Y4Mn13B4 (Cmmm)

The starting structure is that of Er4Ni13C4 (Cmmm), with Ni replaced by Mn, Er replaced by Y, and C replaced by B.

VASP relaxed the atoms and the lattice in PBE, with PBE PAW potentials (B, Mn_pv, Y_sv), a 520 eV cutoff, Gaussian smearing of 0.1 eV and 3×3×7 k-points along the computed cell's own vectors. The spins are collinear and spin–orbit coupling is left out, so no moment has an orbital part. An atom's moment is the part within a sphere round it, so the atoms' moments needn't add up to the cell's. In a test, such moments on V to Ni lay typically 0.2 to 0.4 μB from measured ordered moments. In a test, a search of spin orders like the one below ended with antiparallel spins for three in four known antiferromagnets, and with parallel ones for seven in eight ferromagnets.

Computing times, on virtual CPUs of a shared Intel Xeon server
Method | k-points | Work | Runs | Total CPU time
PBE (VASP) | 3×3×7 | 1 cell of 21 atoms, relaxed | 6 | 22 h
A total includes any relaxation, mostly from another method's geometry, and further runs for band edges, spin states, other properties or references, whose cells and meshes can differ.

A machine-learned potential finds that the relaxed structure, once disturbed, distorts and gains about 82 meV per atom or more. The PBE formation energy is against the pure elements, each relaxed by the same method, and has no fitted corrections. In a test on known compounds, such values lay typically 0.05 eV per atom from measured enthalpies, and over 0.18 in one case of ten.

The crystal is orthorhombic (Cmmm). Its 21-atom cell in JSON:
{"lattice_angstrom": [[6.2705, -6.434, 0.0], [6.2705, 6.434, 0.0], [0.0, 0.0, 3.9394]], "species": ["B", "B", "B", "B", "Mn", "Mn", "Mn", "Mn", "Mn", "Mn", "Mn", "Mn", "Mn", "Mn", "Mn", "Mn", "Mn", "Y", "Y", "Y", "Y"], "fractional": [[0.0, 0.5, 0.5], [0.5, 0.0, 0.5], [0.5628, 0.4372, 0.5], [0.4372, 0.5628, 0.5], [0.5, 0.0, 0.0], [0.0, 0.5, 0.0], [0.0, 0.0, 0.5], [0.4327, 0.7898, 0.5], [0.5673, 0.2102, 0.5], [0.7898, 0.4327, 0.5], [0.2102, 0.5673, 0.5], [0.7125, 0.9246, 0.5], [0.2875, 0.0754, 0.5], [0.9246, 0.7125, 0.5], [0.0754, 0.2875, 0.5], [0.8849, 0.8849, 0.0], [0.1151, 0.1151, 0.0], [0.359, 0.359, 0.0], [0.641, 0.641, 0.0], [0.2023, 0.7977, 0.0], [0.7977, 0.2023, 0.0]]}

Spin moments in μB, in the same order of atoms:
PBE: −0.18 −0.18 −0.04 −0.04 2.57 2.57 2.21 2.42 2.42 2.42 2.42 2.84 2.84 2.84 2.84 −2.61 −2.61 −0.21 −0.21 −0.15 −0.15

Net spin moment of the 21-atom cell: PBE gives 22.44 μB
Formation energy: PBE gives 0.103 eV/atom
Volume: PBE gives 15.14 Å³ per atom

In PBE the state given has antiparallel spins that don't cancel, and no gap or one of under 0.1 eV. Its spins started with sizes of 4 μB on Mn. The crystal was first relaxed from a start with parallel spins, and two other patterns of signs were then tried at that geometry. The first state is the one given. The nearest other had antiparallel spins that don't cancel, with a net moment of 14.35 μB for this cell, and lay 19 meV per atom of Mn above it. An order that wasn't tried may lie lower. The relaxation kept the symmetry of the atoms and their starting spins. Any distortions of under 0.02 Å were then averaged out.

As the formation energy is positive, the crystal is unstable against its elements in this method.